Relaxed structures: CuGe2SnO5

A uniaxial stress strained CuGe2SnO5 along [1-100]. Positive strain is tensile. Indices refer to the conventional cell of the ordered crystal (P3m1). The atoms and the rest of the lattice relaxed, so that the only stress is the imposed one.

CuGe2SnO5 (P3m1), -0.75% uniaxial strain along [1-100], relaxed in rev-vdW-DF2 (VASP):
{"group": "Cm", "cell": {"a": 5.455, "b": 3.187, "c": 15.252, "beta": 90.37}, "sites": [["Cu", "2a", 0.4951, 0.5, 0.6058], ["Ge", "2a", 0.1677, 0.5, 0.091], ["Ge", "2a", 0.3395, 0, 0.8377], ["O", "2a", 0.1662, 0.5, 0.4201], ["O", "2a", 0.1713, 0.5, 0.7771], ["O", "2a", 0.3305, 0, 0.6018], ["O", "2a", 0.3315, 0, 0.2835], ["O", "2a", 0.4992, 0.5, 0.0299], ["Sn", "2a", 0.499, 0.5, 0.353]]}

CuGe2SnO5 (P3m1), +0.75% uniaxial strain along [1-100], relaxed in rev-vdW-DF2 (VASP):
{"group": "Cm", "cell": {"a": 5.537, "b": 3.162, "c": 15.19, "beta": 90.34}, "sites": [["Cu", "2a", 0.4954, 0.5, 0.6059], ["Ge", "2a", 0.1732, 0.5, 0.8377], ["Ge", "2a", 0.3347, 0, 0.091], ["O", "2a", 0.1639, 0.5, 0.6021], ["O", "2a", 0.1643, 0.5, 0.2833], ["O", "2a", 0.3326, 0, 0.4198], ["O", "2a", 0.338, 0, 0.7774], ["O", "2a", 0.4992, 0.5, 0.03], ["Sn", "2a", 0.4986, 0.5, 0.3527]]}

CuGe2SnO5 (P3m1), +1.5% uniaxial strain along [1-100], relaxed in rev-vdW-DF2 (VASP):
{"group": "Cm", "cell": {"a": 5.579, "b": 3.149, "c": 15.152, "beta": 90.6}, "sites": [["Cu", "2a", 0.4879, 0.5, 0.6059], ["Ge", "2a", 0.1791, 0.5, 0.8379], ["Ge", "2a", 0.3384, 0, 0.0909], ["O", "2a", 0.0007, 0, 0.03], ["O", "2a", 0.1582, 0.5, 0.6022], ["O", "2a", 0.1632, 0.5, 0.2831], ["O", "2a", 0.3323, 0, 0.4197], ["O", "2a", 0.3421, 0, 0.7775], ["Sn", "2a", 0.4981, 0.5, 0.3527]]}

CuGe2SnO5 (P3m1), +1.5% uniaxial strain along [1-100], other dimensions held, relaxed in rev-vdW-DF2 (VASP):
{"group": "Cm", "cell": {"a": 5.579, "b": 3.173, "c": 15.231, "beta": 90.0}, "sites": [["Cu", "2a", 0.4927, 0.5, 0.3941], ["Ge", "2a", 0.173, 0.5, 0.1624], ["Ge", "2a", 0.3364, 0, 0.9092], ["O", "2a", 0.0011, 0, 0.9694], ["O", "2a", 0.1619, 0.5, 0.3973], ["O", "2a", 0.1658, 0.5, 0.7165], ["O", "2a", 0.3318, 0, 0.5813], ["O", "2a", 0.3382, 0, 0.222], ["Sn", "2a", 0.499, 0.5, 0.6477]]}
